Ca2LaSc (P4mm)

This crystal was modelled from Ca2LaY (P4mm) by replacing Y by Sc.

How was it computed?
Structure relaxed by r2SCAN in our DFT code. Relaxed separately: PBEsol (our DFT code).

Computing times, on virtual CPUs of a shared AMD EPYC server
Method | k-points | One run
r2SCAN (our DFT code) | 11×11×4 | 61 s on 1 CPU
PBEsol (our DFT code) | 11×11×4 | 37 s on 1 CPU
r2SCAN+D3(BJ) (our DFT code) | 11×11×4 | 42 s on 1 CPU
rMS-RPBEl (VASP) | 11×11×4 | not given
HISS (our DFT code) | 9×9×3 | 49 s on 4 CPUs
HSE06 (our DFT code) | 9×9×3 | 49 s on 4 CPUs
One run is the wall time to compute the 4-atom cell from scratch, at fixed geometry with those k-points, plus any analysis of its bands, orbitals and charges, which differs between methods.

The plasma energy is the unscreened one, from the bands' slopes on the Fermi surface, which was sampled on a fine grid of its own, and not on the k-mesh. It is not the plasmon's energy, which is shifted by transitions between bands. Among metals that have been measured, Drude fits to optical data mostly come within 10% of such values for simple and noble metals. They are up to about 40% lower for transition metals and their compounds, and lower still for strongly correlated ones. The mean over directions is a root mean square. The product ρλ of resistivity and mean free path follows from the Fermi surface alone, which was sampled on a fine grid of its own, and not on the k-mesh. It assumes one mean free path λ for all electrons, and gives neither ρ nor λ by itself. The smaller it is, the less resistivity a thin film's or wire's surfaces add. As a guide to real films it is rough: among metals that have been measured, fits to resistivity against thickness match it for some, and are larger for most, at times tenfold. The mean over directions is a harmonic one.

Where are the atoms?
data_Ca2LaSc
_symmetry_space_group_name_H-M 'P4mm'
_symmetry_Int_Tables_number 99
_cell_length_a 3.857
_cell_length_b 3.857
_cell_length_c 9.871
_cell_angle_alpha 90
_cell_angle_beta 90
_cell_angle_gamma 90
loop_
_atom_site_label
_atom_site_fract_x
_atom_site_fract_y
_atom_site_fract_z
Ca1 0 0 0.9805
Ca2 0.5 0.5 0.2681
Sc1 0.5 0.5 0.755
La1 0 0 0.5524

What does the calculation predict?
Property | r2SCAN | PBEsol
Formation energy (eV/atom) | 0.083 | 0.091
Volume per atom (Å³) | 36.72 | 34.27
Drude plasma energy (mean over directions), in eV | 1.74 | 1.88
Resistivity times mean free path, ρλ (mean over directions), in 10⁻¹⁶ Ω m² | 42.6 | 36.8

It has no band gap in r2SCAN.

What is known of its stability?
At 0 K, r2SCAN finds no imaginary vibration in a supercell of 128 atoms. In r2SCAN it is unstable against its elements.